Relaxed structures: H4MnO2Cl2

One point defect at a time was put into H4MnO2Cl2: H vacancy; Cu interstitial. The perfect cell has 36 atoms. Its lattice was held, and the atoms relaxed.

H4MnO2Cl2 (C2/m), spin-polarized, not the ground state, relaxed in r2SCAN (VASP):
{"group": "C2/m", "cell": {"a": 7.349, "b": 8.65, "c": 3.685, "beta": 98.88}, "sites": [["Cl", "4i", 0.2439, 0, 0.5619], ["H", "8j", 0.0845, 0.3121, 0.1593], ["Mn", "2a", 0, 0, 0], ["O", "4g", 0, 0.2452, 0]]}

H4MnO2Cl2 (C2/m), spin-polarized, not the ground state, relaxed in PBEsol (VASP):
{"group": "C2/m", "cell": {"a": 7.444, "b": 8.483, "c": 3.672, "beta": 100.91}, "sites": [["Cl", "4i", 0.2403, 0, 0.5791], ["H", "8j", 0.0892, 0.3154, 0.1598], ["Mn", "2a", 0, 0, 0], ["O", "4g", 0, 0.2459, 0]]}

A neutral H vacancy in H4MnO2Cl2 (C2/m), 36-atom cell, spin-polarized, not the ground state, relaxed in r2SCAN (VASP):
35
Lattice="7.3465 0 0.2035 0 -8.6504 0 -2.3347 4.3252 -7.349" pbc="T T T"
O -2.193 -2.231 -7.275
O 1.145 -2.097 -7.162
Mn 4.977 -4.351 -7.094
H -1.855 1.639 -6.815
H 1.865 2.722 -6.699
H -1.683 -1.702 -6.637
H 1.525 -2.663 -6.465
Cl 2.906 -4.315 -5.616
Cl -0.717 0.154 -5.613
Cl -0.94 -4.542 -5.276
Cl 2.721 -0.032 -5.156
H 0.197 -6.086 -4.216
H 3.912 -1.636 -4.093
H 3.764 1.606 -4.106
O 0.568 -1.794 -3.666
Mn 0.694 -0.014 -3.612
O 0.769 2.001 -3.649
Mn 4.363 -4.354 -3.539
O 4.454 -2.235 -3.546
O 4.197 -6.469 -3.448
H 5.15 -1.704 -3.123
H 1.247 -6.071 -3.02
H 1.115 -2.285 -3.026
H 4.779 1.615 -2.906
Cl 2.24 -4.274 -2.005
Cl 5.998 0.118 -1.895
Cl 2.062 -0.01 -1.641
Cl 5.744 -4.451 -1.406
H 3.246 -1.65 -0.602
H 3.055 -6.999 -0.471
H 6.816 -2.738 -0.473
H 6.942 -5.945 -0.253
O 3.745 -2.202 0.026
Mn 3.646 -4.317 0.066
O 7.31 -2.138 0.118

A neutral H vacancy in H4MnO2Cl2 (C2/m), 36-atom cell, spin-polarized, not the ground state, relaxed in PBEsol (VASP):
35
Lattice="7.4434 0 0.0847 0 -8.4829 0 -2.2498 4.2415 -7.237" pbc="T T T"
O -2.138 -2.179 -7.174
O 1.343 -2.068 -7.158
Mn 5.155 -4.265 -7.098
H -1.71 1.588 -6.682
H 2.009 2.693 -6.665
H 1.82 -2.66 -6.522
H -1.607 -1.629 -6.545
Cl 3.066 -4.239 -5.674
Cl -0.587 0.105 -5.607
Cl -0.926 -4.446 -5.143
Cl 2.814 -0.009 -5.101
H 0.206 -5.938 -4.184
H 3.946 -1.584 -4.122
H 3.85 1.547 -4.102
Mn 4.479 -4.267 -3.568
O 4.52 -2.179 -3.576
O 0.702 -1.785 -3.626
Mn 0.771 -0.02 -3.584
O 0.802 1.978 -3.616
O 4.327 -6.35 -3.459
H 5.164 -1.608 -3.088
H 1.324 -5.906 -3.016
H 1.251 -2.302 -2.988
H 4.946 1.556 -2.94
Cl 2.335 -4.209 -2.079
Cl 6.139 0.066 -2.029
Cl 2.081 0.011 -1.598
Cl 5.82 -4.326 -1.424
H 3.104 -6.882 -0.562
H 6.916 -2.716 -0.556
H 3.201 -1.591 -0.628
H 6.991 -5.806 -0.391
O 0.011 -2.102 -0.076
Mn 3.704 -4.238 -0.001
O 3.746 -2.154 -0.025

A neutral Cu interstitial in H4MnO2Cl2 (C2/m), 36-atom cell, spin-polarized, not the ground state, relaxed in r2SCAN (VASP):
37
Lattice="7.3465 0 0.2035 0 -8.6504 0 -2.3347 4.3252 -7.349" pbc="T T T"
Mn 1.37 -0.049 -7.242
O 4.815 -2.182 -7.101
H -1.928 -1.627 -6.772
H -1.62 1.621 -6.761
H 2.1 -2.726 -6.66
Cl -0.689 -0.098 -5.744
Cl 3.029 -4.517 -5.57
Cu 0.957 -5.338 -5.475
Cl -0.92 -4.118 -5.331
Cl 2.819 0.249 -5.182
H 0.325 -2.726 -4.213
H 3.675 -1.63 -4.181
H 4.277 1.681 -4.151
O 0.947 -2.178 -3.697
Mn 0.778 -0.061 -3.701
O 0.371 2.136 -3.674
H -0.595 -6.35 -3.641
O 4.766 -6.449 -3.48
O 4.154 -2.177 -3.531
Mn 4.288 -4.295 -3.387
H 4.782 -1.584 -3.074
H 0.797 -5.991 -2.96
H 1.372 -2.77 -3.049
H 4.764 1.639 -2.682
Cl 2.229 -4.562 -1.987
Cl 5.943 -0.233 -1.879
Cl 2.135 0.195 -1.602
Cl 5.807 -4.147 -1.421
H -0.198 -2.683 -0.676
H 2.876 -1.719 -0.659
H 3.326 -7.077 -0.421
H 4.395 -1.736 -0.389
H 6.645 -5.896 -0.321
O 0.355 -2.114 -0.104
O 3.554 -2.117 -0.071
Mn 0.077 0.026 -0.123
O 3.971 -6.499 0.033

A neutral Cu interstitial in H4MnO2Cl2 (C2/m), 36-atom cell, spin-polarized, not the ground state, relaxed in PBEsol (VASP):
37
Lattice="7.4434 0 0.0847 0 -8.4829 0 -2.2498 4.2415 -7.237" pbc="T T T"
Mn 1.484 -0.055 -7.166
O 5.022 -2.145 -7.117
H -1.801 -1.578 -6.673
H -1.532 1.565 -6.669
H 2.206 -2.72 -6.618
Cl -0.582 -0.082 -5.738
Cl 3.155 -4.406 -5.551
Cu 1.076 -5.145 -5.456
Cl -0.836 -4.05 -5.26
Cl 2.922 0.221 -5.115
H 0.331 -2.69 -4.195
H 3.808 -1.585 -4.179
H 4.39 1.645 -4.224
H -0.508 -6.187 -3.676
Mn 0.868 -0.054 -3.716
O 0.467 2.102 -3.684
O 4.924 -6.32 -3.562
O 0.94 -2.13 -3.647
O 4.312 -2.16 -3.548
Mn 4.341 -4.243 -3.353
H 4.946 -1.565 -3.067
H 0.904 -5.838 -2.967
H 1.401 -2.741 -3.016
H 5.044 1.537 -2.797
Cl 2.275 -4.464 -2.029
Cl 6.049 -0.185 -1.982
Cl 2.144 0.142 -1.58
Cl 5.847 -4.085 -1.419
H 3.004 -1.583 -0.726
H 7.126 -2.665 -0.55
H 3.344 -6.965 -0.52
H 6.727 -5.767 -0.428
H 4.522 -1.709 -0.359
O 0.251 -2.076 -0.071
O 3.632 -2.054 -0.102
Mn 0.093 0.021 -0.129
O 3.988 -6.385 -0.035
